Crystal record: Ti3ZnGa3Ge2 (P-62m)

This crystal was built from Sc3ZnGa3Ge2 (P-62m) by replacing Sc by Ti.

We optimised the atoms and lattice with plane-wave r2SCAN in our DFT code, keeping the symmetry. For comparison we relaxed it with PBEsol (our DFT code).

Computing times, on virtual CPUs of a shared Intel Xeon server
Method | k-points | One run
r2SCAN (our DFT code) | 5×5×8 | 62 s on 1 CPU
PBEsol (our DFT code) | 5×5×8 | 37 s on 1 CPU
OFR2 (VASP) | 5×5×8 | not given
rSCAN (GPAW) | 5×5×8 | not given
HSE06 (our DFT code) | 5×5×8 | 97 s on 4 CPUs
HSE12 (our DFT code) | 5×5×8 | 1.7 min on 4 CPUs
PBEsol+DMFT (w2dynamics) | 12×8×8 | not given
One run is the wall time to compute the 9-atom cell from scratch, at fixed geometry with those k-points, plus any analysis of its bands, orbitals and charges, which differs between methods. DMFT's k-points and times are for primitive cells, which can have fewer atoms, and one run covers its bands and all the iterations of its loop.

The resistivity is only the part that phonons cause in a perfect, ordered crystal, by the Boltzmann equation with harmonic phonons and no thermal expansion. In tests, half of 74 compounds measured 1.1 to 2 times r2SCAN's value, or 1.2 to 2.1 times PBEsol's, in part from their defects. A quarter measured more, carbides often several times as much, and a few about a third less than was computed. The mean over directions is the inverse of the mean conductivity, and is near a polycrystal's value.

Property | Method and value
Formation energy (eV/atom) | r2SCAN gives −0.280, PBEsol gives −0.321
Volume per atom (Å³) | r2SCAN gives 15.55, PBEsol gives 15.28
Resistivity from phonons at 300 K (mean over directions), in μΩ cm | r2SCAN gives 79.2
Bulk modulus (GPa) | PBEsol gives 119

It has no band gap in r2SCAN, and the states at the Fermi level are mainly Ti d. It has none in HSE06 or HSE12 either. Dynamical mean-field theory (PBEsol+DMFT in w2dynamics; U = 3.7 eV and J = 0.57 eV on Ti d) describes the paramagnet at 600 K. Such results depend on U and J. The paramagnet is a Fermi liquid. It has a mass enhancement of 1.2 and no large unscreened d moment.

At 0 K, r2SCAN finds no imaginary vibration in a supercell of 108 atoms.

The crystal is hexagonal (P-62m). Its primitive cell in POSCAR format:
Ti3ZnGa3Ge2
1.0
6.6904 0 0
-3.3452 5.794 0
0 0 3.61
Ti Zn Ga Ge
3 1 3 2
Direct
0 0.612 0
0.612 0 0
0.388 0.388 0
0 0 0
0 0.2631 0.5
0.2631 0 0.5
0.7369 0.7369 0.5
0.6667 0.3333 0.5
0.3333 0.6667 0.5